Relaxed structures: CuInSe2

Superlattices of CuInSe2 and CuTlSe2 were built with (001) interfaces. Each has n planes of In and then n of Tl, and n was varied. Each stands free: its atoms and lattice relaxed, so the two kinds of layer share one in-plane lattice. The two pure crystals are given unstrained, in the same structure.

Cu2TlInSe4 (I-4), 1 + 1 superlattice, relaxed in r2SCAN (VASP):
{"group": "I-4", "cell": {"a": 5.847, "c": 11.774}, "sites": [["Cu", "2a", 0, 0, 0], ["Cu", "2d", 0, 0.5, 0.75], ["In", "2b", 0, 0, 0.5], ["Se", "8g", 0.2121, 0.7427, 0.8781], ["Tl", "2c", 0, 0.5, 0.25]]}

Cu2TlInSe4 (I-4), 1 + 1 superlattice, relaxed in PBEsol (Quantum ESPRESSO):
{"group": "I-4", "cell": {"a": 5.796, "c": 11.685}, "sites": [["Cu", "2a", 0, 0, 0], ["Cu", "2d", 0, 0.5, 0.75], ["In", "2b", 0, 0, 0.5], ["Se", "8g", 0.2086, 0.7432, 0.8779], ["Tl", "2c", 0, 0.5, 0.25]]}

Cu2TlInSe4 (P2221), 2 + 2 superlattice, relaxed in PBEsol (Quantum ESPRESSO):
{"group": "P222_1", "cell": {"a": 5.802, "b": 11.683, "c": 5.791}, "sites": [["Cu", "2c", 0, 0.3775, 0.25], ["Cu", "2d", 0.5, 0.1278, 0.25], ["In", "2d", 0.5, 0.376, 0.75], ["Se", "2a", 0.3, 0, 0], ["Se", "2b", 0.2167, 0.5, 0], ["Se", "4e", 0.2544, 0.2552, 0.4591], ["Tl", "2c", 0, 0.1254, 0.75]]}

CuTlSe2 (I-42d), relaxed in r2SCAN (VASP):
{"group": "I-42d", "cell": {"a": 5.891, "c": 11.851}, "sites": [["Cu", "4a", 0, 0, 0], ["Se", "8d", 0.204, 0.75, 0.125], ["Tl", "4b", 0, 0, 0.5]]}

CuTlSe2 (I-42d), relaxed in PBEsol (Quantum ESPRESSO):
{"group": "I-42d", "cell": {"a": 5.84, "c": 11.763}, "sites": [["Cu", "4a", 0, 0, 0], ["Se", "8d", 0.201, 0.75, 0.125], ["Tl", "4b", 0, 0, 0.5]]}
